Relaxed structures: AgHg2InSe2S2

The Se and S atoms of AgHg2InSe2S2 were arranged in different patterns on the sites that they share. All patterns used one cell of 16 atoms with 8 of these sites, and the atoms and the lattice relaxed.

AgHg2InSe2S2 (Pc), relaxed in PBEsol (VASP):
{"group": "Pc", "cell": {"a": 7.233, "b": 8.452, "c": 8.453, "beta": 125.39}, "sites": [["Ag", "2a", 0.0006, 0.2657, 0.4817], ["Hg", "2a", 0.4891, 0.4983, 0.9994], ["Hg", "2a", 0.5111, 0.0061, 0.0118], ["In", "2a", 0.9997, 0.2538, 0.0053], ["S", "2a", 0.2432, 0.4948, 0.1259], ["S", "2a", 0.754, 0.2563, 0.1231], ["Se", "2a", 0.2387, 0.0052, 0.6247], ["Se", "2a", 0.7637, 0.2534, 0.6281]]}

AgHg2InSe2S2 (Cm), relaxed in PBEsol (VASP):
{"group": "Cm", "cell": {"a": 11.801, "b": 8.438, "c": 8.462, "beta": 90.38}, "sites": [["Ag", "2a", 0.0111, 0.5, 0.5164], ["Ag", "2a", 0.4887, 0.5, 0.0212], ["Hg", "4b", 0.2495, 0.2516, 0.2514], ["Hg", "4b", 0.2504, 0.2439, 0.7373], ["In", "2a", 0.0034, 0, 0.4963], ["In", "2a", 0.4964, 0, 0.9928], ["S", "2a", 0.3745, 0.5, 0.262], ["S", "2a", 0.3797, 0, 0.7464], ["S", "4b", 0.1204, 0.2463, 0.4955], ["Se", "2a", 0.3802, 0.5, 0.7504], ["Se", "2a", 0.384, 0, 0.2568], ["Se", "4b", 0.1206, 0.2456, 0.9947]]}

AgHg2InSe2S2 (P1), relaxed in PBEsol (VASP):
16
Lattice="-2.971 2.9871 -5.8963 3.0027 -2.9881 -5.9128 -5.9714 -5.9729 0.0154" pbc="T T T"
Se -4.504 -4.501 -10.416
S -1.496 -1.495 -10.376
S -1.434 1.449 -7.366
Se -4.419 -7.497 -7.287
Se -1.492 -4.393 -7.32
Se -4.411 -1.489 -7.317
In -5.972 -5.95 -5.889
In 0.032 -5.931 -5.9
Ag -2.95 2.754 -5.926
Ag -2.993 -2.987 -5.688
S -1.45 -1.435 -4.475
S -4.521 -4.503 -4.449
Hg -5.943 -2.974 -2.954
Hg 0.03 -2.934 -3.017
Hg -2.965 0.044 -3.024
Hg -3.029 -5.949 -2.946
